Relaxed structures: Ta2Sn3S6Se4

Hydrostatic pressure was applied to Ta2Sn3S6Se4. The atoms and the lattice relaxed at each pressure.

Ta2Sn3S6Se4 (P3m1), at 0.5 GPa, relaxed in r2SCAN+rVV10 (VASP):
{"group": "P3m1", "cell": {"a": 3.601, "c": 29.984}, "sites": [["S", "1b", "1/3", "2/3", 0.2528], ["S", "1b", "1/3", "2/3", 0.848], ["S", "1c", "2/3", "1/3", 0.3478], ["S", "1c", "2/3", "1/3", 0.551], ["S", "1c", "2/3", "1/3", 0.7489], ["S", "1c", "2/3", "1/3", 0.947], ["Se", "1b", "1/3", "2/3", 0.0515], ["Se", "1b", "1/3", "2/3", 0.4524], ["Se", "1b", "1/3", "2/3", 0.651], ["Se", "1c", "2/3", "1/3", 0.1528], ["Sn", "1a", 0, 0, 0.3976], ["Sn", "1a", 0, 0, 0.7985], ["Sn", "1a", 0, 0, 0.9966], ["Ta", "1a", 0, 0, 0.2063], ["Ta", "1a", 0, 0, 0.5976]]}

Ta2Sn3S6Se4 (P3m1), at 0.5 GPa, relaxed in rev-vdW-DF2 (VASP):
{"group": "P3m1", "cell": {"a": 3.606, "c": 29.673}, "sites": [["S", "1b", "1/3", "2/3", 0.2537], ["S", "1b", "1/3", "2/3", 0.8491], ["S", "1c", "2/3", "1/3", 0.3463], ["S", "1c", "2/3", "1/3", 0.5503], ["S", "1c", "2/3", "1/3", 0.7472], ["S", "1c", "2/3", "1/3", 0.9457], ["Se", "1b", "1/3", "2/3", 0.0533], ["Se", "1b", "1/3", "2/3", 0.4538], ["Se", "1b", "1/3", "2/3", 0.6523], ["Se", "1c", "2/3", "1/3", 0.1517], ["Sn", "1a", 0, 0, 0.3975], ["Sn", "1a", 0, 0, 0.7983], ["Sn", "1a", 0, 0, 0.9967], ["Ta", "1a", 0, 0, 0.2064], ["Ta", "1a", 0, 0, 0.5977]]}

Ta2Sn3S6Se4 (P3m1), at 1 GPa, relaxed in r2SCAN+rVV10 (VASP):
{"group": "P3m1", "cell": {"a": 3.595, "c": 29.697}, "sites": [["S", "1b", "1/3", "2/3", 0.2532], ["S", "1b", "1/3", "2/3", 0.8486], ["S", "1c", "2/3", "1/3", 0.3473], ["S", "1c", "2/3", "1/3", 0.5506], ["S", "1c", "2/3", "1/3", 0.7485], ["S", "1c", "2/3", "1/3", 0.9464], ["Se", "1b", "1/3", "2/3", 0.052], ["Se", "1b", "1/3", "2/3", 0.4529], ["Se", "1b", "1/3", "2/3", 0.6517], ["Se", "1c", "2/3", "1/3", 0.1522], ["Sn", "1a", 0, 0, 0.3975], ["Sn", "1a", 0, 0, 0.7987], ["Sn", "1a", 0, 0, 0.9966], ["Ta", "1a", 0, 0, 0.2062], ["Ta", "1a", 0, 0, 0.5977]]}

Ta2Sn3S6Se4 (P3m1), at 1 GPa, relaxed in rev-vdW-DF2 (VASP):
{"group": "P3m1", "cell": {"a": 3.599, "c": 29.4}, "sites": [["S", "1b", "1/3", "2/3", 0.2541], ["S", "1b", "1/3", "2/3", 0.8497], ["S", "1c", "2/3", "1/3", 0.3459], ["S", "1c", "2/3", "1/3", 0.5499], ["S", "1c", "2/3", "1/3", 0.7468], ["S", "1c", "2/3", "1/3", 0.945], ["Se", "1b", "1/3", "2/3", 0.0536], ["Se", "1b", "1/3", "2/3", 0.4544], ["Se", "1b", "1/3", "2/3", 0.6529], ["Se", "1c", "2/3", "1/3", 0.1511], ["Sn", "1a", 0, 0, 0.3975], ["Sn", "1a", 0, 0, 0.7984], ["Sn", "1a", 0, 0, 0.9966], ["Ta", "1a", 0, 0, 0.2063], ["Ta", "1a", 0, 0, 0.5978]]}

Ta2Sn3S6Se4 (P3m1), at 1.5 GPa, relaxed in r2SCAN+rVV10 (VASP):
{"group": "P3m1", "cell": {"a": 3.588, "c": 29.452}, "sites": [["S", "1b", "1/3", "2/3", 0.2536], ["S", "1b", "1/3", "2/3", 0.8491], ["S", "1c", "2/3", "1/3", 0.3468], ["S", "1c", "2/3", "1/3", 0.5502], ["S", "1c", "2/3", "1/3", 0.7482], ["S", "1c", "2/3", "1/3", 0.9459], ["Se", "1b", "1/3", "2/3", 0.0524], ["Se", "1b", "1/3", "2/3", 0.4533], ["Se", "1b", "1/3", "2/3", 0.6522], ["Se", "1c", "2/3", "1/3", 0.1517], ["Sn", "1a", 0, 0, 0.3975], ["Sn", "1a", 0, 0, 0.7987], ["Sn", "1a", 0, 0, 0.9965], ["Ta", "1a", 0, 0, 0.2062], ["Ta", "1a", 0, 0, 0.5977]]}

Ta2Sn3S6Se4 (P3m1), at 1.5 GPa, relaxed in rev-vdW-DF2 (VASP):
{"group": "P3m1", "cell": {"a": 3.592, "c": 29.17}, "sites": [["S", "1b", "1/3", "2/3", 0.2545], ["S", "1b", "1/3", "2/3", 0.8502], ["S", "1c", "2/3", "1/3", 0.3454], ["S", "1c", "2/3", "1/3", 0.5495], ["S", "1c", "2/3", "1/3", 0.7465], ["S", "1c", "2/3", "1/3", 0.9445], ["Se", "1b", "1/3", "2/3", 0.0539], ["Se", "1b", "1/3", "2/3", 0.4548], ["Se", "1b", "1/3", "2/3", 0.6535], ["Se", "1c", "2/3", "1/3", 0.1506], ["Sn", "1a", 0, 0, 0.3975], ["Sn", "1a", 0, 0, 0.7985], ["Sn", "1a", 0, 0, 0.9964], ["Ta", "1a", 0, 0, 0.2062], ["Ta", "1a", 0, 0, 0.5979]]}
